Cubic Mn2CoZn from first principles

The starting structure is a calculated one from the Alexandria database (agm004194047).

Structure relaxed by r2SCAN in the program VASP. Also run on that structure: the hybrid HSE06 (VASP) and PBEsol+SOC (VASP). Relaxed separately: PBEsol (VASP).

Computing times, on virtual CPUs of a shared Intel Xeon server
Method | k-points | One run
r2SCAN (VASP) | 10×10×10 | not given
r2SCAN (GPAW) | 10×10×10 | 3 min on 8 CPUs
PBEsol (VASP) | 10×10×10 | not given
PBEsol+SOC (VASP) | 10×10×10 | not given
r2SCAN+rVV10 (VASP) | 10×10×10 | not given
HSE06 (VASP) | 6×6×6 | not given
M06-SX (VASP) | 6×6×6 | not given
RPA@PBEsol (VASP) | n/a | not given
PBEsol+DMFT (w2dynamics) | 18×18×18 | not given
One run is the wall time to compute the 4-atom cell from scratch, at fixed geometry with those k-points, plus any analysis of its bands, orbitals and charges, which differs between methods. The RPA's time for a cell covers about twenty starts of its program, on the primitive cell and several k-meshes, which count as one run. DMFT's k-points and times are for primitive cells, which can have fewer atoms, and one run covers its bands and all the iterations of its loop.

The formation energy's elemental references include antiferromagnetic fcc Mn. Bulk Mn2CoZn was computed with parallel spins. At its relaxed geometry under PBEsol, the lower of two antiparallel starts ends about 195 meV per magnetic atom lower, so the moment, gap and stability given are not the ground state's. That test may not hold for r2SCAN, which finds much larger moments.

The crystal is cubic (F-43m). Its primitive cell in POSCAR format:
Mn2CoZn
1.0
0 2.9559 2.9559
2.9559 0 2.9559
2.9559 2.9559 0
Mn Co Zn
2 1 1
Direct
0 0 0
0.75 0.75 0.75
0.5 0.5 0.5
0.25 0.25 0.25

Property | Method and value
Formation energy (eV/atom) | r2SCAN gives 0.033, PBEsol gives 0.183
Spin moment per atom (μB) | r2SCAN gives 2.08, HSE06 gives 2.50, PBEsol gives 1.69, PBEsol+SOC gives 1.75
Volume per atom (Å³) | r2SCAN gives 12.91, PBEsol gives 11.88
Highest TO phonon at Γ (cm⁻¹) | PBEsol gives 272

It has no band gap in r2SCAN. Dynamical mean-field theory (PBEsol+DMFT in w2dynamics; U = 7.3 eV and J = 0.88 eV on Co d; U = 6 eV and J = 0.76 eV on Mn d) describes the paramagnet at 600 K. Such results depend on U and J. The paramagnet is a bad metal, in which d electrons of Mn scatter too strongly to form quasiparticles, so it has no mass enhancement. It has unscreened d moments of up to 3.3 μB.

At 0 K, PBEsol finds almost no stiffness against one strain. In r2SCAN it is unstable against its elements. The RPA's numerical error is about 5 meV per atom in a crystal with a clear gap and 15 in one without (40 in a magnetic metal), or at times three times that, so it doesn't resolve smaller differences. Its formation energies count from magnetic elements whose own energies can be 0.1 to 0.2 eV per atom off. In RPA@PBEsol (VASP), at the r2SCAN geometry and so with some strain energy, this crystal's formation energy from the elements is 0.084 eV/atom.